Relaxed structures: Ni2B

One point defect at a time was put into Ni2B: B vacancy; Ni vacancy; B-on-Ni antisite. The perfect cell has 24 atoms. Its lattice was held, and the atoms relaxed.

A neutral Ni vacancy in Ni2B (I4/mcm), 24-atom cell, relaxed in PBEsol (VASP):
{"group": "Imm2", "cell": {"a": 6.959, "b": 8.415, "c": 6.959}, "sites": [["B", "8e", 0.2488, 0.123, 0.2525], ["B", "8e", 0.2498, 0.3748, 0.2472], ["Ni", "2a", 0, 0, 0.1676], ["Ni", "2a", 0, 0, 0.8256], ["Ni", "2b", 0, 0.5, 0.1558], ["Ni", "4c", 0.1668, 0.5, 0.5053], ["Ni", "4c", 0.1703, 0, 0.4951], ["Ni", "4d", 0, 0.2524, 0.3335], ["Ni", "4d", 0, 0.2639, 0.6766], ["Ni", "8e", 0.1698, 0.2488, 0]]}

A neutral B-on-Ni antisite in Ni2B (I4/mcm), 24-atom cell, relaxed in PBEsol (VASP):
24
Lattice="0 4.9205 4.2077 4.9205 0 4.2077 4.9205 0 -4.2077" pbc="T T T"
Ni 3.317 0.844 -2.106
B 5.456 1.383 -2.106
Ni 6.474 0.934 -0.239
Ni 4.075 1.651 0.007
Ni 5.756 3.318 -0.009
Ni 1.554 0.934 0.235
B 2.504 2.534 1.038
B 7.38 2.463 1.036
B 4.868 4.868 1.016
Ni 3.296 0.84 2.102
Ni 5.799 1.6 2.102
Ni 4.097 3.277 2.102
Ni 1.67 4.094 2.102
Ni 6.552 4.081 2.102
B 2.504 2.534 3.165
B 7.38 2.463 3.167
B 4.868 4.868 3.187
Ni 8.186 4.133 4.146
Ni 4.075 1.651 4.196
Ni 5.756 3.318 4.213
Ni 3.266 4.133 4.265
B 4.936 4.919 5.273
Ni 4.259 3.13 6.309
B 4.936 4.919 7.346
